Crystal record: Mn2FeGeN (I4/mcm)

The starting structure is a calculated one, made by putting other elements into a structure from the Materials Project or the Crystallography Open Database and relaxing it with the learned potential PET-OMat.

How was it computed?
VASP relaxed the cell in r2SCAN, with PBE PAW potentials (N, Mn_pv, Fe, Ge_d), a 520 eV cutoff, Gaussian smearing of 0.1 eV. That geometry also served for LAK (VASP). A copy was also relaxed with PBEsol (VASP) and the machine-learned potential PET-OMat-S.

Computing times, on virtual CPUs of a shared AMD EPYC server
Method | k-points | One run
r2SCAN (VASP) | 8×8×8 | not given
r2SCAN (GPAW) | 8×8×8 | 6.5 min on 8 CPUs
PBEsol (VASP) | 8×8×8 | not given
LAK (VASP) | 8×8×8 | not given
PET-OMat-S | n/a | under 1 s on 1 CPU
PBEsol+DMFT (w2dynamics) | 8×8×8 | not given
One run is the wall time to compute the 10-atom cell from scratch, at fixed geometry with those k-points, plus any analysis of its bands, orbitals and charges, which differs between methods. DMFT's k-points and times are for primitive cells, which can have fewer atoms, and one run covers its bands and all the iterations of its loop.

The properties listed below are for a state with no moment on Fe or Mn. The formation energy's elemental references include antiferromagnetic fcc Mn. The density of states is a broadened average over interpolated bands, and can be 20% or more from the value at the Fermi level itself. A review of the runs doubts the volume per atom, density of states and formation energy from r2SCAN (VASP) and LAK (VASP), as a missing or small moment may come from starting with too little spin, or none.

Where are the atoms?
The crystal is tetragonal (I4/mcm). Its primitive cell in extended XYZ format, in Å:
10
Lattice="-2.6094 2.6094 3.7585 2.6094 -2.6094 3.7585 2.6094 2.6094 -3.7585" pbc="T T T"
N 0 0 0
N 0 0 3.758
Mn 1.036 3.645 0
Mn 1.573 -1.036 3.758
Mn 1.573 1.036 0
Mn 1.036 1.573 3.758
Fe 0 0 1.879
Fe 0 0 5.638
Ge 0 2.609 1.879
Ge 2.609 0 1.879

What does the calculation predict?
Method | Formation energy (eV/atom) | Volume per atom (Å³) | Bulk modulus (GPa) | Density of states within 0.4 eV of E_F (states/eV per atom)
r2SCAN | 0.065 | 10.24 | n/a | 0.84
PBEsol | −0.350 | 10.12 | n/a | 1.04
PET-OMat-S | −0.251 | 10.81 | 113 | n/a
LAK | n/a | n/a | n/a | 0.68

It has no band gap in r2SCAN, and the states at the Fermi level are mainly Mn d and Fe d. In GPAW, r2SCAN gives a formation energy of 0.110 eV/atom. Dynamical mean-field theory (PBEsol+DMFT in w2dynamics; U = 7.2 eV and J = 0.82 eV on Fe d; U = 6.8 eV and J = 0.76 eV on Mn d; a static U of 6 eV on N p) describes the paramagnet at 600 K. Such results depend on U and J, and some true Mott insulators stay metals. The paramagnet is a metal whose quasiparticles are damped, so its mass enhancement is rough. It has a mass enhancement of 2.3 and unscreened d moments of up to 1.0 μB.

What is known of its stability?
At 0 K, PET-OMat-S finds no imaginary vibration in a supercell of 80 atoms. In r2SCAN it is unstable against its elements.